Relaxed structures: Al5N2P3

A uniaxial stress strained Al5N2P3 along [11-20]. Positive strain is tensile. Indices refer to the conventional cell of the ordered crystal (R3m). The atoms and the rest of the lattice relaxed, so that the only stress is the imposed one.

Al5N2P3 (R3m), relaxed in HISS (our DFT code):
{"group": "R3m", "cell": {"a": 3.531, "c": 44.164}, "sites": [["Al", "3a", 0, 0, 0.0089], ["Al", "3a", 0, 0, 0.1925], ["Al", "3a", 0, 0, 0.3965], ["Al", "3a", 0, 0, 0.6004], ["Al", "3a", 0, 0, 0.8048], ["N", "3a", 0, 0, 0.0514], ["N", "3a", 0, 0, 0.8474], ["P", "3a", 0, 0, 0.2453], ["P", "3a", 0, 0, 0.4493], ["P", "3a", 0, 0, 0.6534]]}

Al5N2P3 (R3m), -0.8% uniaxial strain along [11-20], relaxed in r2SCAN (our DFT code):
{"group": "Cm", "cell": {"a": 6.171, "b": 3.524, "c": 14.935, "beta": 98.13}, "sites": [["Al", "2a", 0.1023, 0.5, 0.8104], ["Al", "2a", 0.1958, 0, 0.5856], ["Al", "2a", 0.3066, 0.5, 0.4224], ["Al", "2a", 0.4005, 0, 0.1987], ["Al", "2a", 0.4915, 0.5, 0.9736], ["N", "2a", 0.1532, 0, 0.4575], ["N", "2a", 0.449, 0.5, 0.8455], ["P", "2a", 0.0504, 0.5, 0.6521], ["P", "2a", 0.2546, 0.5, 0.2641], ["P", "2a", 0.346, 0, 0.0401]]}

Al5N2P3 (R3m), -0.8% uniaxial strain along [11-20], relaxed in PBEsol (our DFT code):
{"group": "Cm", "cell": {"a": 6.156, "b": 3.514, "c": 14.959, "beta": 98.12}, "sites": [["Al", "2a", 0.1025, 0.5, 0.8107], ["Al", "2a", 0.1958, 0, 0.5853], ["Al", "2a", 0.3073, 0.5, 0.4232], ["Al", "2a", 0.401, 0, 0.1985], ["Al", "2a", 0.4909, 0.5, 0.9729], ["N", "2a", 0.153, 0, 0.457], ["N", "2a", 0.4483, 0.5, 0.8448], ["P", "2a", 0.0505, 0.5, 0.6525], ["P", "2a", 0.2552, 0.5, 0.2649], ["P", "2a", 0.3456, 0, 0.0403]]}

Al5N2P3 (R3m), -0.8% uniaxial strain along [11-20], relaxed in HSE06 (our DFT code):
{"group": "Cm", "cell": {"a": 6.158, "b": 3.517, "c": 14.935, "beta": 98.11}, "sites": [["Al", "2a", 0.1024, 0.5, 0.8105], ["Al", "2a", 0.1958, 0, 0.5854], ["Al", "2a", 0.3069, 0.5, 0.4227], ["Al", "2a", 0.4005, 0, 0.1986], ["Al", "2a", 0.4913, 0.5, 0.9732], ["N", "2a", 0.1532, 0, 0.4575], ["N", "2a", 0.4488, 0.5, 0.8454], ["P", "2a", 0.0504, 0.5, 0.6522], ["P", "2a", 0.2548, 0.5, 0.2644], ["P", "2a", 0.346, 0, 0.0401]]}

Al5N2P3 (R3m), -0.8% uniaxial strain along [11-20], relaxed in HISS (our DFT code):
{"group": "Cm", "cell": {"a": 6.133, "b": 3.503, "c": 14.886, "beta": 98.1}, "sites": [["Al", "2a", 0.1023, 0.5, 0.8103], ["Al", "2a", 0.1958, 0, 0.5854], ["Al", "2a", 0.3067, 0.5, 0.4225], ["Al", "2a", 0.4005, 0, 0.1986], ["Al", "2a", 0.4913, 0.5, 0.9732], ["N", "2a", 0.1533, 0, 0.4579], ["N", "2a", 0.449, 0.5, 0.8457], ["P", "2a", 0.0504, 0.5, 0.6522], ["P", "2a", 0.2547, 0.5, 0.2642], ["P", "2a", 0.3459, 0, 0.04]]}

Al5N2P3 (R3m), -1.6% uniaxial strain along [11-20], relaxed in r2SCAN (our DFT code):
{"group": "Cm", "cell": {"a": 6.188, "b": 3.496, "c": 14.959, "beta": 98.34}, "sites": [["Al", "2a", 0.1012, 0.5, 0.8103], ["Al", "2a", 0.1965, 0, 0.5855], ["Al", "2a", 0.3058, 0.5, 0.4224], ["Al", "2a", 0.4014, 0, 0.1986], ["Al", "2a", 0.4917, 0.5, 0.9734], ["N", "2a", 0.1539, 0, 0.4575], ["N", "2a", 0.4493, 0.5, 0.8455], ["P", "2a", 0.0502, 0.5, 0.6523], ["P", "2a", 0.2547, 0.5, 0.2643], ["P", "2a", 0.3454, 0, 0.0402]]}

Al5N2P3 (R3m), -1.6% uniaxial strain along [11-20], relaxed in PBEsol (our DFT code):
{"group": "Cm", "cell": {"a": 6.173, "b": 3.486, "c": 14.987, "beta": 98.34}, "sites": [["Al", "2a", 0.1014, 0.5, 0.8106], ["Al", "2a", 0.1964, 0, 0.5851], ["Al", "2a", 0.3069, 0.5, 0.4232], ["Al", "2a", 0.402, 0, 0.1984], ["Al", "2a", 0.4909, 0.5, 0.9727], ["N", "2a", 0.1535, 0, 0.4571], ["N", "2a", 0.4484, 0.5, 0.8448], ["P", "2a", 0.0503, 0.5, 0.6527], ["P", "2a", 0.2555, 0.5, 0.2651], ["P", "2a", 0.3447, 0, 0.0404]]}

Al5N2P3 (R3m), -1.6% uniaxial strain along [11-20], relaxed in HSE06 (our DFT code):
{"group": "Cm", "cell": {"a": 6.175, "b": 3.489, "c": 14.959, "beta": 98.32}, "sites": [["Al", "2a", 0.1014, 0.5, 0.8105], ["Al", "2a", 0.1964, 0, 0.5853], ["Al", "2a", 0.3061, 0.5, 0.4227], ["Al", "2a", 0.4014, 0, 0.1985], ["Al", "2a", 0.4915, 0.5, 0.9731], ["N", "2a", 0.1538, 0, 0.4576], ["N", "2a", 0.4492, 0.5, 0.8454], ["P", "2a", 0.0502, 0.5, 0.6524], ["P", "2a", 0.2548, 0.5, 0.2645], ["P", "2a", 0.3453, 0, 0.0402]]}

Al5N2P3 (R3m), -1.6% uniaxial strain along [11-20], relaxed in HISS (our DFT code):
{"group": "Cm", "cell": {"a": 6.151, "b": 3.475, "c": 14.911, "beta": 98.31}, "sites": [["Al", "2a", 0.1012, 0.5, 0.8102], ["Al", "2a", 0.1963, 0, 0.5853], ["Al", "2a", 0.3058, 0.5, 0.4224], ["Al", "2a", 0.4014, 0, 0.1985], ["Al", "2a", 0.4916, 0.5, 0.9731], ["N", "2a", 0.154, 0, 0.4579], ["N", "2a", 0.4495, 0.5, 0.8457], ["P", "2a", 0.0501, 0.5, 0.6523], ["P", "2a", 0.2548, 0.5, 0.2644], ["P", "2a", 0.3453, 0, 0.0401]]}

Al5N2P3 (R3m), -2.4% uniaxial strain along [11-20], relaxed in r2SCAN (our DFT code):
{"group": "Cm", "cell": {"a": 6.206, "b": 3.467, "c": 14.984, "beta": 98.55}, "sites": [["Al", "2a", 0.1, 0.5, 0.8102], ["Al", "2a", 0.1971, 0, 0.5854], ["Al", "2a", 0.3049, 0.5, 0.4224], ["Al", "2a", 0.4022, 0, 0.1984], ["Al", "2a", 0.4921, 0.5, 0.9733], ["N", "2a", 0.1546, 0, 0.4576], ["N", "2a", 0.4499, 0.5, 0.8455], ["P", "2a", 0.0499, 0.5, 0.6524], ["P", "2a", 0.2546, 0.5, 0.2644], ["P", "2a", 0.3448, 0, 0.0403]]}

Al5N2P3 (R3m), -2.4% uniaxial strain along [11-20], relaxed in PBEsol (our DFT code):
{"group": "Cm", "cell": {"a": 6.191, "b": 3.458, "c": 15.014, "beta": 98.57}, "sites": [["Al", "2a", 0.1005, 0.5, 0.8105], ["Al", "2a", 0.197, 0, 0.585], ["Al", "2a", 0.3065, 0.5, 0.4232], ["Al", "2a", 0.4031, 0, 0.1983], ["Al", "2a", 0.4909, 0.5, 0.9725], ["N", "2a", 0.1541, 0, 0.4571], ["N", "2a", 0.4485, 0.5, 0.8448], ["P", "2a", 0.05, 0.5, 0.6528], ["P", "2a", 0.2557, 0.5, 0.2653], ["P", "2a", 0.3438, 0, 0.0406]]}

Al5N2P3 (R3m), -2.4% uniaxial strain along [11-20], relaxed in BEEF-vdW (VASP):
{"group": "Cm", "cell": {"a": 6.25, "b": 3.491, "c": 15.058, "beta": 98.54}, "sites": [["Al", "2a", 0.0997, 0.5, 0.8101], ["Al", "2a", 0.1972, 0, 0.5857], ["Al", "2a", 0.3046, 0.5, 0.4221], ["Al", "2a", 0.4024, 0, 0.1985], ["Al", "2a", 0.4922, 0.5, 0.9738], ["N", "2a", 0.1547, 0, 0.4574], ["N", "2a", 0.4501, 0.5, 0.8457], ["P", "2a", 0.0498, 0.5, 0.6522], ["P", "2a", 0.2545, 0.5, 0.2641], ["P", "2a", 0.3447, 0, 0.0405]]}

Al5N2P3 (R3m), -2.4% uniaxial strain along [11-20], relaxed in HSE06 (our DFT code):
{"group": "Cm", "cell": {"a": 6.193, "b": 3.461, "c": 14.98, "beta": 98.54}, "sites": [["Al", "2a", 0.1003, 0.5, 0.8104], ["Al", "2a", 0.197, 0, 0.5852], ["Al", "2a", 0.3052, 0.5, 0.4225], ["Al", "2a", 0.4022, 0, 0.1984], ["Al", "2a", 0.4918, 0.5, 0.973], ["N", "2a", 0.1545, 0, 0.4576], ["N", "2a", 0.4496, 0.5, 0.8454], ["P", "2a", 0.0499, 0.5, 0.6525], ["P", "2a", 0.2548, 0.5, 0.2647], ["P", "2a", 0.3447, 0, 0.0403]]}

Al5N2P3 (R3m), -2.4% uniaxial strain along [11-20], relaxed in HISS (our DFT code):
{"group": "Cm", "cell": {"a": 6.168, "b": 3.446, "c": 14.933, "beta": 98.51}, "sites": [["Al", "2a", 0.1, 0.5, 0.8102], ["Al", "2a", 0.1969, 0, 0.5852], ["Al", "2a", 0.3049, 0.5, 0.4223], ["Al", "2a", 0.4023, 0, 0.1983], ["Al", "2a", 0.4918, 0.5, 0.973], ["N", "2a", 0.1548, 0, 0.4579], ["N", "2a", 0.45, 0.5, 0.8458], ["P", "2a", 0.0498, 0.5, 0.6524], ["P", "2a", 0.2548, 0.5, 0.2645], ["P", "2a", 0.3447, 0, 0.0402]]}

Al5N2P3 (R3m), -2.4% uniaxial strain along [11-20], other dimensions held, relaxed in r2SCAN (our DFT code):
{"group": "Cm", "cell": {"a": 6.153, "b": 3.467, "c": 14.91, "beta": 97.91}, "sites": [["Al", "2a", 0.1015, 0.5, 0.8103], ["Al", "2a", 0.1964, 0, 0.5853], ["Al", "2a", 0.3071, 0.5, 0.4225], ["Al", "2a", 0.4029, 0, 0.1984], ["Al", "2a", 0.4906, 0.5, 0.9732], ["N", "2a", 0.1547, 0, 0.4574], ["N", "2a", 0.4493, 0.5, 0.8453], ["P", "2a", 0.0491, 0.5, 0.6526], ["P", "2a", 0.2551, 0.5, 0.2647], ["P", "2a", 0.3433, 0, 0.0405]]}

Al5N2P3 (R3m), -2.4% uniaxial strain along [11-20], other dimensions held, relaxed in PBEsol (our DFT code):
{"group": "Cm", "cell": {"a": 6.136, "b": 3.458, "c": 14.934, "beta": 97.87}, "sites": [["Al", "2a", 0.1017, 0.5, 0.8106], ["Al", "2a", 0.1963, 0, 0.5849], ["Al", "2a", 0.3086, 0.5, 0.4233], ["Al", "2a", 0.4044, 0, 0.1982], ["Al", "2a", 0.4891, 0.5, 0.9724], ["N", "2a", 0.1546, 0, 0.4569], ["N", "2a", 0.4479, 0.5, 0.8445], ["P", "2a", 0.049, 0.5, 0.653], ["P", "2a", 0.2566, 0.5, 0.2655], ["P", "2a", 0.3417, 0, 0.0407]]}

Al5N2P3 (R3m), -2.4% uniaxial strain along [11-20], other dimensions held, relaxed in HSE06 (our DFT code):
{"group": "Cm", "cell": {"a": 6.141, "b": 3.461, "c": 14.908, "beta": 97.89}, "sites": [["Al", "2a", 0.1017, 0.5, 0.8105], ["Al", "2a", 0.1963, 0, 0.5851], ["Al", "2a", 0.3074, 0.5, 0.4227], ["Al", "2a", 0.4031, 0, 0.1983], ["Al", "2a", 0.4903, 0.5, 0.9728], ["N", "2a", 0.1547, 0, 0.4574], ["N", "2a", 0.4491, 0.5, 0.8452], ["P", "2a", 0.049, 0.5, 0.6527], ["P", "2a", 0.2555, 0.5, 0.2649], ["P", "2a", 0.343, 0, 0.0404]]}

Al5N2P3 (R3m), -2.4% uniaxial strain along [11-20], other dimensions held, relaxed in HISS (our DFT code):
{"group": "Cm", "cell": {"a": 6.116, "b": 3.446, "c": 14.862, "beta": 97.88}, "sites": [["Al", "2a", 0.1015, 0.5, 0.8102], ["Al", "2a", 0.1963, 0, 0.5851], ["Al", "2a", 0.3071, 0.5, 0.4225], ["Al", "2a", 0.4029, 0, 0.1983], ["Al", "2a", 0.4904, 0.5, 0.9729], ["N", "2a", 0.1549, 0, 0.4577], ["N", "2a", 0.4494, 0.5, 0.8455], ["P", "2a", 0.049, 0.5, 0.6526], ["P", "2a", 0.2553, 0.5, 0.2648], ["P", "2a", 0.3432, 0, 0.0404]]}
